Relaxed structures: HfNb2P

In HfNb2P, one Hf atom in 6 was replaced by Ti, Zr or Mo. All runs used one cell of 24 atoms, in which the atoms and the lattice relaxed.

HfNb2P (Cmcm), relaxed in r2SCAN+SOC:
{"group": "Cmcm", "cell": {"a": 3.509, "b": 9.899, "c": 8.017}, "sites": [["Hf", "4c", 0, 0.0428, 0.25], ["Nb", "8f", 0, 0.3511, 0.0533], ["P", "4c", 0, 0.2453, 0.75]]}

HfNb2P (Cmcm), relaxed in HSE06:
{"group": "Cmcm", "cell": {"a": 3.502, "b": 9.912, "c": 7.97}, "sites": [["Hf", "4c", 0, 0.0422, 0.25], ["Nb", "8f", 0, 0.3496, 0.0534], ["P", "4c", 0, 0.2458, 0.75]]}

Ti substituting for Hf in HfNb2P (Cmcm), 1 in 6, relaxed in r2SCAN:
{"group": "Amm2", "cell": {"a": 8.011, "b": 10.497, "c": 9.853}, "sites": [["Hf", "2a", 0, 0, 0.3767], ["Hf", "4d", 0, 0.1664, 0.8764], ["Hf", "4e", 0.5, 0.1662, 0.7903], ["Nb", "4c", 0.1973, 0, 0.6837], ["Nb", "4c", 0.3038, 0, 0.9825], ["Nb", "8f", 0.198, 0.1661, 0.1853], ["Nb", "8f", 0.3047, 0.166, 0.4801], ["P", "2a", 0, 0, 0.089], ["P", "2b", 0.5, 0, 0.5767], ["P", "4d", 0, 0.1673, 0.5885], ["P", "4e", 0.5, 0.1657, 0.081], ["Ti", "2b", 0.5, 0, 0.2912]]}

Ti substituting for Hf in HfNb2P (Cmcm), 1 in 6, relaxed in PBEsol:
{"group": "Amm2", "cell": {"a": 7.947, "b": 10.415, "c": 9.766}, "sites": [["Hf", "2a", 0, 0, 0.3769], ["Hf", "4d", 0, 0.1663, 0.8765], ["Hf", "4e", 0.5, 0.1662, 0.7902], ["Nb", "4c", 0.1972, 0, 0.6843], ["Nb", "4c", 0.3038, 0, 0.9819], ["Nb", "8f", 0.1978, 0.1661, 0.1859], ["Nb", "8f", 0.3048, 0.1661, 0.4795], ["P", "2a", 0, 0, 0.089], ["P", "2b", 0.5, 0, 0.5764], ["P", "4d", 0, 0.1673, 0.5885], ["P", "4e", 0.5, 0.1655, 0.0812], ["Ti", "2b", 0.5, 0, 0.291]]}

Ti substituting for Hf in HfNb2P (Cmcm), 1 in 6, relaxed in r2SCAN+SOC:
{"group": "Amm2", "cell": {"a": 8.011, "b": 10.491, "c": 9.851}, "sites": [["Hf", "2a", 0, 0, 0.3768], ["Hf", "4d", 0, 0.1664, 0.8765], ["Hf", "4e", 0.5, 0.1662, 0.7902], ["Nb", "4c", 0.1973, 0, 0.6838], ["Nb", "4c", 0.3038, 0, 0.9824], ["Nb", "8f", 0.1979, 0.1661, 0.1853], ["Nb", "8f", 0.3047, 0.166, 0.4801], ["P", "2a", 0, 0, 0.0889], ["P", "2b", 0.5, 0, 0.5769], ["P", "4d", 0, 0.1673, 0.5884], ["P", "4e", 0.5, 0.1656, 0.0811], ["Ti", "2b", 0.5, 0, 0.2912]]}

Ti substituting for Hf in HfNb2P (Cmcm), 1 in 6, relaxed in HSE06:
{"group": "Amm2", "cell": {"a": 7.963, "b": 10.467, "c": 9.857}, "sites": [["Hf", "2a", 0, 0, 0.3763], ["Hf", "4d", 0, 0.1664, 0.8759], ["Hf", "4e", 0.5, 0.166, 0.7907], ["Nb", "4c", 0.1971, 0, 0.6823], ["Nb", "4c", 0.3039, 0, 0.9838], ["Nb", "8f", 0.198, 0.166, 0.1841], ["Nb", "8f", 0.3049, 0.1659, 0.4814], ["P", "2a", 0, 0, 0.0884], ["P", "2b", 0.5, 0, 0.5772], ["P", "4d", 0, 0.1674, 0.5879], ["P", "4e", 0.5, 0.1656, 0.0817], ["Ti", "2b", 0.5, 0, 0.2915]]}

Zr substituting for Hf in HfNb2P (Cmcm), 1 in 6, relaxed in r2SCAN:
{"group": "Amm2", "cell": {"a": 8.017, "b": 10.55, "c": 9.914}, "sites": [["Hf", "2a", 0, 0, 0.3758], ["Hf", "4d", 0, 0.1667, 0.876], ["Hf", "4e", 0.5, 0.1661, 0.7907], ["Nb", "4c", 0.1967, 0, 0.6844], ["Nb", "4c", 0.3032, 0, 0.9825], ["Nb", "8f", 0.1963, 0.1671, 0.184], ["Nb", "8f", 0.303, 0.1667, 0.4826], ["P", "2a", 0, 0, 0.088], ["P", "2b", 0.5, 0, 0.5789], ["P", "4d", 0, 0.1664, 0.588], ["P", "4e", 0.5, 0.1671, 0.0782], ["Zr", "2b", 0.5, 0, 0.2911]]}

Zr substituting for Hf in HfNb2P (Cmcm), 1 in 6, relaxed in PBEsol:
{"group": "Amm2", "cell": {"a": 7.952, "b": 10.467, "c": 9.825}, "sites": [["Hf", "2a", 0, 0, 0.3759], ["Hf", "4d", 0, 0.1666, 0.8762], ["Hf", "4e", 0.5, 0.1661, 0.7906], ["Nb", "4c", 0.1966, 0, 0.685], ["Nb", "4c", 0.3033, 0, 0.9819], ["Nb", "8f", 0.1963, 0.167, 0.1847], ["Nb", "8f", 0.3032, 0.1667, 0.4819], ["P", "2a", 0, 0, 0.0881], ["P", "2b", 0.5, 0, 0.5787], ["P", "4d", 0, 0.1664, 0.5881], ["P", "4e", 0.5, 0.167, 0.0783], ["Zr", "2b", 0.5, 0, 0.2909]]}

Zr substituting for Hf in HfNb2P (Cmcm), 1 in 6, relaxed in r2SCAN+SOC:
{"group": "Amm2", "cell": {"a": 8.017, "b": 10.543, "c": 9.911}, "sites": [["Hf", "2a", 0, 0, 0.3759], ["Hf", "4d", 0, 0.1667, 0.8761], ["Hf", "4e", 0.5, 0.1661, 0.7906], ["Nb", "4c", 0.1966, 0, 0.6845], ["Nb", "4c", 0.3032, 0, 0.9824], ["Nb", "8f", 0.1963, 0.1671, 0.184], ["Nb", "8f", 0.303, 0.1667, 0.4826], ["P", "2a", 0, 0, 0.0879], ["P", "2b", 0.5, 0, 0.5791], ["P", "4d", 0, 0.1664, 0.5879], ["P", "4e", 0.5, 0.1671, 0.0783], ["Zr", "2b", 0.5, 0, 0.2912]]}

Zr substituting for Hf in HfNb2P (Cmcm), 1 in 6, relaxed in HSE06:
{"group": "Amm2", "cell": {"a": 7.968, "b": 10.52, "c": 9.919}, "sites": [["Hf", "2a", 0, 0, 0.3754], ["Hf", "4d", 0, 0.1667, 0.8756], ["Hf", "4e", 0.5, 0.1661, 0.7911], ["Nb", "4c", 0.1966, 0, 0.683], ["Nb", "4c", 0.3034, 0, 0.9839], ["Nb", "8f", 0.1963, 0.167, 0.1828], ["Nb", "8f", 0.3033, 0.1667, 0.4838], ["P", "2a", 0, 0, 0.0874], ["P", "2b", 0.5, 0, 0.5792], ["P", "4d", 0, 0.1664, 0.5874], ["P", "4e", 0.5, 0.1669, 0.0792], ["Zr", "2b", 0.5, 0, 0.2915]]}

Mo substituting for Hf in HfNb2P (Cmcm), 1 in 6, relaxed in r2SCAN:
{"group": "Amm2", "cell": {"a": 8.007, "b": 10.445, "c": 9.848}, "sites": [["Hf", "2a", 0, 0, 0.3765], ["Hf", "4d", 0, 0.1665, 0.8769], ["Hf", "4e", 0.5, 0.1646, 0.7894], ["Mo", "2b", 0.5, 0, 0.2987], ["Nb", "4c", 0.1967, 0, 0.6829], ["Nb", "4c", 0.3046, 0, 0.983], ["Nb", "8f", 0.1994, 0.1654, 0.1859], ["Nb", "8f", 0.3061, 0.1634, 0.4776], ["P", "2a", 0, 0, 0.0896], ["P", "2b", 0.5, 0, 0.5794], ["P", "4d", 0, 0.1681, 0.589], ["P", "4e", 0.5, 0.1665, 0.0798]]}

Mo substituting for Hf in HfNb2P (Cmcm), 1 in 6, relaxed in PBEsol:
{"group": "Amm2", "cell": {"a": 7.947, "b": 10.362, "c": 9.756}, "sites": [["Hf", "2a", 0, 0, 0.3774], ["Hf", "4d", 0, 0.1664, 0.8772], ["Hf", "4e", 0.5, 0.1647, 0.7893], ["Mo", "2b", 0.5, 0, 0.2945], ["Nb", "4c", 0.197, 0, 0.6836], ["Nb", "4c", 0.3045, 0, 0.9826], ["Nb", "8f", 0.1991, 0.1653, 0.1867], ["Nb", "8f", 0.3059, 0.1642, 0.4773], ["P", "2a", 0, 0, 0.0896], ["P", "2b", 0.5, 0, 0.5777], ["P", "4d", 0, 0.1681, 0.5893], ["P", "4e", 0.5, 0.1661, 0.0805]]}

Mo substituting for Hf in HfNb2P (Cmcm), 1 in 6, relaxed in r2SCAN+SOC:
{"group": "Amm2", "cell": {"a": 8.008, "b": 10.441, "c": 9.843}, "sites": [["Hf", "2a", 0, 0, 0.3767], ["Hf", "4d", 0, 0.1665, 0.8769], ["Hf", "4e", 0.5, 0.1647, 0.7893], ["Mo", "2b", 0.5, 0, 0.299], ["Nb", "4c", 0.1967, 0, 0.683], ["Nb", "4c", 0.3046, 0, 0.9829], ["Nb", "8f", 0.1994, 0.1654, 0.1859], ["Nb", "8f", 0.3061, 0.1634, 0.4775], ["P", "2a", 0, 0, 0.0895], ["P", "2b", 0.5, 0, 0.5795], ["P", "4d", 0, 0.1681, 0.5889], ["P", "4e", 0.5, 0.1665, 0.0798]]}

Mo substituting for Hf in HfNb2P (Cmcm), 1 in 6, relaxed in HSE06:
{"group": "Amm2", "cell": {"a": 7.962, "b": 10.414, "c": 9.847}, "sites": [["Hf", "2a", 0, 0, 0.3755], ["Hf", "4d", 0, 0.1666, 0.8762], ["Hf", "4e", 0.5, 0.1644, 0.7897], ["Mo", "2b", 0.5, 0, 0.3018], ["Nb", "4c", 0.1964, 0, 0.6814], ["Nb", "4c", 0.3047, 0, 0.9841], ["Nb", "8f", 0.1994, 0.1651, 0.1848], ["Nb", "8f", 0.3064, 0.1631, 0.4786], ["P", "2a", 0, 0, 0.089], ["P", "2b", 0.5, 0, 0.58], ["P", "4d", 0, 0.1683, 0.5884], ["P", "4e", 0.5, 0.1664, 0.0803]]}
